Relaxed structures: BaZn2O3

In BaZn2O3, a fraction x of the Ba atoms was replaced by Ca. Every composition used one cell of 12 atoms with 2 of these sites, and the atoms and the lattice relaxed.

BaZn2O3 (Immm), relaxed in HSE06 (VASP):
{"group": "Immm", "cell": {"a": 3.519, "b": 4.328, "c": 10.535}, "sites": [["Ba", "2b", 0, 0.5, 0.5], ["O", "2d", 0, 0.5, 0], ["O", "4i", 0, 0, 0.2123], ["Zn", "4j", 0, 0.5, 0.1889]]}

BaCaZn4O6 (C2/m), unstable to distortion according to a learned potential, relaxed in PBEsol (VASP):
{"group": "C2/m", "cell": {"a": 5.435, "b": 10.416, "c": 5.43, "beta": 104.03}, "sites": [["Ba", "2d", 0, 0.5, 0.5], ["Ca", "2a", 0, 0, 0], ["O", "2b", 0, 0.5, 0], ["O", "2c", 0, 0, 0.5], ["O", "8j", 0.2338, 0.1989, 0.2453], ["Zn", "4g", 0, 0.3128, 0], ["Zn", "4h", 0, 0.1885, 0.5]]}

BaCaZn4O6 (C2/m), unstable to distortion according to a learned potential, relaxed in r2SCAN (VASP):
{"group": "C2/m", "cell": {"a": 5.457, "b": 10.45, "c": 5.447, "beta": 103.79}, "sites": [["Ba", "2d", 0, 0.5, 0.5], ["Ca", "2a", 0, 0, 0], ["O", "2b", 0, 0.5, 0], ["O", "2c", 0, 0, 0.5], ["O", "8j", 0.2329, 0.2002, 0.2454], ["Zn", "4g", 0, 0.3127, 0], ["Zn", "4h", 0, 0.1885, 0.5]]}

CaZn2O3 (Immm), relaxed in PBEsol (VASP):
{"group": "Immm", "cell": {"a": 3.15, "b": 4.241, "c": 10.304}, "sites": [["Ca", "2a", 0, 0, 0], ["O", "2c", 0, 0, 0.5], ["O", "4j", 0, 0.5, 0.3141], ["Zn", "4i", 0, 0, 0.3125]]}

CaZn2O3 (started in Immm), relaxed in r2SCAN (VASP):
{"group": "C2/m", "cell": {"a": 5.288, "b": 10.35, "c": 3.163, "beta": 126.69}, "sites": [["Ca", "2a", 0, 0, 0], ["O", "2b", 0, 0.5, 0], ["O", "4h", 0, 0.1871, 0.5], ["Zn", "4g", 0, 0.3126, 0]]}
